Relaxed structures: Li4NH

In Li4NH, every N atom was replaced by P or As. Each began in the structure of Li4NH, and the atoms and the lattice relaxed within its symmetry.

Li4NH (I41/a), relaxed in PBE+D3 (SIESTA):
{"group": "I4_1/a", "origin": 2, "cell": {"a": 4.771, "c": 9.896}, "sites": [["H", "4b", 0, 0.25, 0.625], ["Li", "16f", 0.1838, 0.0397, 0.2867], ["N", "4a", 0, 0.25, 0.125]]}

Li4PH (I41/a), relaxed in r2SCAN+D4 (our DFT code):
{"group": "I4_1/a", "origin": 2, "cell": {"a": 5.304, "c": 12.114}, "sites": [["H", "4b", 0, 0.25, 0.625], ["Li", "16f", 0.1361, 0.0292, 0.2973], ["P", "4a", 0, 0.25, 0.125]]}

Li4PH (I41/a), relaxed in PBE+D3 (SIESTA):
{"group": "I4_1/a", "origin": 2, "cell": {"a": 5.207, "c": 12.056}, "sites": [["H", "4b", 0, 0.25, 0.625], ["Li", "16f", 0.1303, 0.0234, 0.298], ["P", "4a", 0, 0.25, 0.125]]}

Li4AsH (I41/a), relaxed in r2SCAN+D4 (our DFT code):
{"group": "I4_1/a", "origin": 2, "cell": {"a": 5.366, "c": 12.525}, "sites": [["As", "4a", 0, 0.25, 0.125], ["H", "4b", 0, 0.25, 0.625], ["Li", "16f", 0.1257, 0.0259, 0.2992]]}

Li4AsH (I41/a), relaxed in PBE+D3 (SIESTA):
{"group": "I4_1/a", "origin": 2, "cell": {"a": 5.266, "c": 12.488}, "sites": [["As", "4a", 0, 0.25, 0.125], ["H", "4b", 0, 0.25, 0.625], ["Li", "16f", 0.1199, 0.0197, 0.2995]]}
